Crystal record: BiGaTe2H2 (Pmm2)

This crystal was modelled from YGaSe2H2 (Pmm2; itself made from YSeH by substitution) by replacing Se by Te, then replacing Y by Bi.

VASP relaxed the cell in PBEsol, with PBE PAW potentials (H, Ga_d, Te, Bi_d), a 520 eV cutoff, Gaussian smearing of 0.1 eV. A copy was also relaxed with the machine-learned potential PET-MAD-S 1.6.

Computing times, on virtual CPUs of a shared server
Method | k-points | One run
PBEsol (VASP) | 10×8×5 | 3.2 min on 1 CPU
r2SCAN (VASP) | 10×8×5 | 4.4 min on 2 CPUs
PET-MAD-S 1.6 | n/a | under 1 s on 1 CPU
One run is the wall time to compute the 6-atom cell from scratch, at fixed geometry with those k-points, plus any analysis of its bands, orbitals and charges, which differs between methods.

A machine-learned potential finds that this structure, once disturbed, distorts and gains at least 131 meV per atom. Relaxed with PBEsol (GPAW) in place of PBEsol (VASP), this cell has proportions that differ by 2%, so its geometry is uncertain. The density of states is a broadened average over interpolated bands, and can be 20% or more from the value at the Fermi level itself.

The crystal is orthorhombic (Pmm2). Its primitive cell in fractional coordinates:
a, b, c = 3.496, 4.486, 8.004 Å; α, β, γ = 90°, 90°, 90°
H 0 0 0.6857
H 0.5 0 0.0481
Ga 0 0 0.0839
Te 0.5 0.5 0.816
Te 0 0.5 0.3032
Bi 0.5 0 0.5631

At 0 K, PET-MAD-S 1.6 finds a vibration that is very soft or unstable. In PBEsol it is unstable against its elements.

Method | Formation energy (eV/atom) | Volume per atom (Å³) | Density of states at E_F (states/eV per atom)
PBEsol | 0.163 | 20.92 | 0.28
PET-MAD-S 1.6 | 0.205 | 22.71 | n/a

It has no band gap in PBEsol.